Relaxed structures: CaRh2GaSi

In CaRh2GaSi at 5 GPa, every Ga atom was replaced by Al, Zn, In or Tl. Each began in the structure of CaRh2GaSi, and the atoms and the lattice relaxed at 5 GPa within its symmetry.

CaRh2GaSi (I4mm), at 5 GPa, relaxed in r2SCAN+SOC:
{"group": "I4mm", "cell": {"a": 4.102, "c": 9.915}, "sites": [["Ca", "2a", 0, 0, 0.0005], ["Ga", "2a", 0, 0, 0.6218], ["Rh", "4b", 0, 0.5, 0.2575], ["Si", "2a", 0, 0, 0.3675]]}

CaRh2AlSi (I4mm), at 5 GPa, relaxed in r2SCAN:
{"group": "I4mm", "cell": {"a": 4.128, "c": 9.85}, "sites": [["Al", "2a", 0, 0, 0.6279], ["Ca", "2a", 0, 0, 0.9977], ["Rh", "4b", 0, 0.5, 0.2562], ["Si", "2a", 0, 0, 0.3668]]}

CaRh2AlSi (I4mm), at 5 GPa, relaxed in PBEsol:
{"group": "I4mm", "cell": {"a": 4.099, "c": 9.838}, "sites": [["Al", "2a", 0, 0, 0.6263], ["Ca", "2a", 0, 0, 0.9976], ["Rh", "4b", 0, 0.5, 0.2564], ["Si", "2a", 0, 0, 0.368]]}

CaRh2ZnSi (I4mm), at 5 GPa, relaxed in r2SCAN:
{"group": "I4mm", "cell": {"a": 4.169, "c": 9.517}, "sites": [["Ca", "2a", 0, 0, 0.003], ["Rh", "4b", 0, 0.5, 0.2603], ["Si", "2a", 0, 0, 0.3627], ["Zn", "2a", 0, 0, 0.6184]]}

CaRh2ZnSi (I4mm), at 5 GPa, relaxed in PBEsol:
{"group": "I4mm", "cell": {"a": 4.131, "c": 9.536}, "sites": [["Ca", "2a", 0, 0, 0.0034], ["Rh", "4b", 0, 0.5, 0.26], ["Si", "2a", 0, 0, 0.3647], ["Zn", "2a", 0, 0, 0.6168]]}

CaRh2InSi (I4mm), at 5 GPa, relaxed in r2SCAN:
{"group": "I4mm", "cell": {"a": 4.169, "c": 10.486}, "sites": [["Ca", "2a", 0, 0, 0.9899], ["In", "2a", 0, 0, 0.6169], ["Rh", "4b", 0, 0.5, 0.2676], ["Si", "2a", 0, 0, 0.3629]]}

CaRh2InSi (I4mm), at 5 GPa, relaxed in PBEsol:
{"group": "I4mm", "cell": {"a": 4.133, "c": 10.472}, "sites": [["Ca", "2a", 0, 0, 0.9899], ["In", "2a", 0, 0, 0.6155], ["Rh", "4b", 0, 0.5, 0.2675], ["Si", "2a", 0, 0, 0.3644]]}

CaRh2TlSi (I4mm), at 5 GPa, relaxed in r2SCAN:
{"group": "I4mm", "cell": {"a": 4.143, "c": 10.788}, "sites": [["Ca", "2a", 0, 0, 0.9871], ["Rh", "4b", 0, 0.5, 0.2707], ["Si", "2a", 0, 0, 0.3636], ["Tl", "2a", 0, 0, 0.6128]]}

CaRh2TlSi (I4mm), at 5 GPa, relaxed in PBEsol:
{"group": "I4mm", "cell": {"a": 4.106, "c": 10.772}, "sites": [["Ca", "2a", 0, 0, 0.987], ["Rh", "4b", 0, 0.5, 0.2704], ["Si", "2a", 0, 0, 0.3655], ["Tl", "2a", 0, 0, 0.6116]]}

CaRh2TlSi (I4mm), at 5 GPa, relaxed in r2SCAN+SOC:
{"group": "I4mm", "cell": {"a": 4.139, "c": 10.762}, "sites": [["Ca", "2a", 0, 0, 0.9883], ["Rh", "4b", 0, 0.5, 0.2702], ["Si", "2a", 0, 0, 0.3638], ["Tl", "2a", 0, 0, 0.6123]]}

CaRh2TlSi (I4mm), at 5 GPa, relaxed in HSE06:
{"group": "I4mm", "cell": {"a": 4.155, "c": 10.697}, "sites": [["Ca", "2a", 0, 0, 0.9871], ["Rh", "4b", 0, 0.5, 0.2713], ["Si", "2a", 0, 0, 0.3612], ["Tl", "2a", 0, 0, 0.6138]]}
